Crystal record: Ba2PtNi3 (R-3m)

Ba2PtNi3 was derived from Ca2PtNi3 (R-3m) by replacing Ca by Ba.

How was it computed?
The geometry is from r2SCAN (500 eV cutoff) under symmetry constraints. Values from the hybrid HSE06, PBEsol and the machine-learned potential MACE-MPA-0 follow a separate relaxation.

Computing times, on virtual CPUs of a shared AMD EPYC server
Method | k-points | One run
r2SCAN | 9×9×9 | 68 s on 1 CPU
PBEsol | 9×9×9 | 46 s on 1 CPU
r2SCAN+rVV10 | 9×9×9 | 33 s on 1 CPU
HSE06 | 7×7×7 | 40 s on 6 CPUs
MACE-MPA-0 | n/a | under 1 s on 1 CPU
PBEsol+DMFT (w2dynamics) | 8×8×8 | not given
One run is the wall time to compute the 6-atom cell from scratch, at fixed geometry with those k-points, plus any analysis of its bands, orbitals and charges, which differs between methods. DMFT's k-points and times are for primitive cells, which can have fewer atoms, and one run covers its bands and all the iterations of its loop.

The properties listed below are for a state with no moment on Ni. HSE06 tends to make a metal's bands too wide and its moments too large, so a GGA is often nearer to measurement. The density of states is a broadened average over interpolated bands, and can be 20% or more from the value at the Fermi level itself.

What does the calculation predict?
Property | Method and value
Formation energy (eV/atom) | r2SCAN gives −0.117, HSE06 gives −0.151, PBEsol gives −0.167, MACE-MPA-0 gives −0.113
Volume per atom (Å³) | r2SCAN gives 18.73, HSE06 gives 18.65, PBEsol gives 17.99, MACE-MPA-0 gives 19.84
Bulk modulus (GPa) | r2SCAN gives 86, HSE06 gives 82, PBEsol gives 94, MACE-MPA-0 gives 70
Density of states at E_F (states/eV per atom) | r2SCAN gives 0.46, HSE06 gives 0.12, PBEsol gives 0.50
Shear modulus (GPa) | r2SCAN gives 26, HSE06 gives 26, PBEsol gives 30, MACE-MPA-0 gives 22
Debye temperature from elasticity (K) | r2SCAN gives 207, HSE06 gives 208, PBEsol gives 224, MACE-MPA-0 gives 192

It has no band gap in r2SCAN. It has none in HSE06 either. Dynamical mean-field theory (PBEsol+DMFT in w2dynamics; U = 8.5 eV and J = 0.93 eV on Ni d) describes the paramagnet at 600 K. Such results depend on U and J. The paramagnet is a Fermi liquid. It has a mass enhancement of 1.4 and no large unscreened d moment.

What is known of its stability?
At 0 K, PBEsol finds no imaginary vibration at the zone centre.

Where are the atoms?
The crystal is trigonal (R-3m). Its primitive cell in extended XYZ format, in Å:
6
Lattice="2.7249 1.5732 4.3698 -2.7249 1.5732 4.3698 0 -3.1465 4.3698" pbc="T T T"
Ba 0 0 4.906
Ba 0 0 8.204
Ni 0 -1.573 2.185
Ni 1.362 0.787 2.185
Ni -1.362 0.787 2.185
Pt 0 0 0